TiTaCoAl5 (P4/mmm)

The starting structure is that of TiTaAl6 (P4/mmm), with 1/6 of the Al replaced by Co in one ordered arrangement.

Structure relaxed by PBE in the program VASP. Relaxed separately: the machine-learned potential SevenNet-l3i5 and r2SCAN (VASP).

Computing times, on virtual CPUs of a shared server
Method | k-points | One run
PBE (VASP) | 9×9×4 | 1.7 min on 1 CPU
r2SCAN (VASP) | 9×9×4 | 3.1 min on 2 CPUs
SevenNet-l3i5 | n/a | 1.1 s on 1 CPU
One run is the wall time to compute the 8-atom cell from scratch, at fixed geometry with those k-points, plus any analysis of its bands, orbitals and charges, which differs between methods.

The density of states is a broadened average over interpolated bands, and can be 20% or more from the value at the Fermi level itself. The properties listed below are for a state with no moment on Co.

data_TiTaCoAl5
_symmetry_space_group_name_H-M 'P4/mmm'
_symmetry_Int_Tables_number 123
_cell_length_a 3.8
_cell_length_b 3.8
_cell_length_c 8.424
_cell_angle_alpha 90
_cell_angle_beta 90
_cell_angle_gamma 90
loop_
_atom_site_label
_atom_site_fract_x
_atom_site_fract_y
_atom_site_fract_z
Al1 0.5 0.5 0
Al2 0 0.5 0.2617
Ti1 0.5 0.5 0.5
Co1 0 0 0.5
Ta1 0 0 0

Property | PBE | SevenNet-l3i5 | r2SCAN
Formation energy (eV/atom) | −0.241 | −0.297 | −0.243
Volume per atom (Å³) | 15.21 | 15.20 | 14.90
Bulk modulus (GPa) | 129 | 125 | n/a
Density of states at E_F (states/eV per atom) | 0.62 | n/a | 0.49
Shear modulus (GPa) | 79 | 27 | n/a
Debye temperature from elasticity (K) | 493 | 294 | n/a
Highest phonon at Γ (cm⁻¹) | 364 | 352 | n/a

It has no band gap in PBE.

At 0 K, PBE finds no imaginary vibration at the zone centre, though SevenNet-l3i5 finds it unstable, with imaginary vibration at the zone centre (down to 36i cm⁻¹).